Relaxed structures: Cu2ZnSnS4

In Cu2ZnSnS4, every S atom was replaced by O or Se. Each began in the structure of Cu2ZnSnS4, and the atoms and the lattice relaxed within its symmetry.

Cu2ZnSnSe4 (I-4), held on the lattice of Cu2ZnSnS4, relaxed in PBEsol (VASP):
{"group": "I-4", "cell": {"a": 5.377, "c": 10.76}, "sites": [["Cu", "2a", 0, 0, 0], ["Cu", "2c", 0, 0.5, 0.25], ["Se", "8g", 0.2276, 0.2367, 0.1317], ["Sn", "2b", 0, 0, 0.5], ["Zn", "2d", 0, 0.5, 0.75]]}
